Relaxed structures: HfFe2

One point defect at a time was put into HfFe2: Hf-on-Fe antisite; Fe-on-Hf antisite; O interstitial. The perfect cell has 24 atoms. Its lattice was held, and the atoms relaxed.

A neutral Hf-on-Fe antisite in HfFe2 (Fd-3m), 24-atom cell, spin-polarized, relaxed in PBE:
{"group": "R-3m", "cell": {"a": 9.887, "c": 12.109}, "sites": [["Fe", "9e", 0, 0.5, 0], ["Fe", "18g", 0, 0.2487, 0.5], ["Fe", "18h", 0.0861, 0.1723, 0.1706], ["Hf", "3a", 0, 0, 0], ["Hf", "6c", 0, 0, 0.3773], ["Hf", "18h", 0.0099, 0.505, 0.3753]]}

A neutral Fe-on-Hf antisite in HfFe2 (Fd-3m), 24-atom cell, spin-polarized, relaxed in PBE:
{"group": "P-43m", "cell": {"a": 6.991}, "sites": [["Fe", "1b", 0.5, 0.5, 0.5], ["Fe", "4e", 0.1248, 0.1248, 0.1248], ["Fe", "12i", 0.1253, 0.3746, 0.3746], ["Hf", "3d", 0, 0, 0.5], ["Hf", "4e", 0.26, 0.26, 0.74]]}

A neutral O interstitial in HfFe2 (Fd-3m), 24-atom cell, spin-polarized, relaxed in PBE:
25
Lattice="0 0 6.9911 6.9911 0 0 0 6.9911 0" pbc="T T T"
Fe 2.618 2.696 0.839
Fe 4.378 4.428 0.797
Fe 6.131 6.173 0.839
Fe 0.886 0.935 0.881
Hf 5.271 1.811 1.684
Hf 1.721 5.343 1.684
Fe 4.393 6.179 2.544
Fe 2.644 0.943 2.614
Fe 0.837 2.708 2.552
Fe 6.12 4.434 2.574
Hf 3.507 3.729 3.354
Hf 0.029 0.042 3.454
Fe 4.587 0.726 4.334
O 3.298 2.015 4.334
Fe 6.177 2.686 4.332
Fe 0.865 4.448 4.334
Fe 2.627 6.127 4.337
Hf 5.271 5.284 5.215
Hf 1.584 1.806 5.315
Fe 6.125 0.921 6.125
Fe 4.37 2.669 6.055
Fe 2.605 4.476 6.117
Fe 0.879 6.184 6.095
Hf 3.503 0.042 6.985
Hf 6.961 3.592 6.985
